RuCu (I41/amd)

This crystal was derived from RuPt (I41/amd) by replacing Pt by Cu.

Our DFT code relaxed the cell in r2SCAN, with our DFT code's soft PAW datasets, plane waves to 500 eV, Gaussian smearing of 0.1 eV. A copy was also relaxed with PBEsol (our DFT code).

Computing times, on virtual CPUs of a shared AMD EPYC server
Method | k-points | One run
r2SCAN (our DFT code) | 13×13×13 | 64 s on 1 CPU
PBEsol (our DFT code) | 13×13×13 | 45 s on 1 CPU
MGGAC (VASP) | 13×13×13 | not given
r2SCAN+SOC (our DFT code) | 13×13×13 | 56 s on 2 CPUs
HSE06 (our DFT code) | 11×11×11 | 45 s on 8 CPUs
HSE12s+SOC (our DFT code) | 11×11×11 | 2.2 min on 16 CPUs
One run is the wall time to compute the 4-atom cell from scratch, at fixed geometry with those k-points, plus any analysis of its bands, orbitals and charges, which differs between methods.

The plasma energy is the unscreened one, from the bands' slopes on the Fermi surface, which was sampled on a fine grid of its own, and not on the k-mesh. It is not the plasmon's energy, which is shifted by transitions between bands. Among metals that have been measured, Drude fits to optical data mostly come within 10% of such values for simple and noble metals. They are up to about 40% lower for transition metals and their compounds, and lower still for strongly correlated ones. The mean over directions is a root mean square. The resistivity is only the part that phonons cause in a perfect, ordered crystal, by the Boltzmann equation with harmonic phonons and no thermal expansion. In tests, half of 74 compounds measured 1.1 to 2 times r2SCAN's value, or 1.2 to 2.1 times PBEsol's, in part from their defects. A quarter measured more, carbides often several times as much, and a few about a third less than was computed. With a mean free path under about 3 nm a real metal's resistivity begins to saturate. That is left out, and may be why PBEsol puts titanium's and vanadium's about 25% high. Vanadium's is 60% high in r2SCAN, which makes its coupling too strong. The mean over directions is the inverse of the mean conductivity, and is near a polycrystal's value.

Property | r2SCAN | PBEsol
Formation energy (eV/atom) | 0.241 | 0.252
Volume per atom (Å³) | 12.57 | 12.41
Resistivity from phonons at 300 K (mean over directions), in μΩ cm | 26.1 | 22.7
Drude plasma energy (mean over directions), in eV | 5.33 | 5.28

It has no band gap in r2SCAN, and the states at the Fermi level are mainly Ru d. It has none in HSE06 or HSE12s+SOC either.

At 0 K, r2SCAN finds no imaginary vibration in a supercell of 500 atoms. In r2SCAN it is unstable against its elements.

The crystal is tetragonal (I41/amd). Its primitive cell in extended XYZ format, in Å:
4
Lattice="-1.851 1.851 3.6694 1.851 -1.851 3.6694 1.851 1.851 -3.6694" pbc="T T T"
Ru 1.851 0 1.835
Ru 0 0 3.669
Cu 0 0 0
Cu 0 1.851 1.835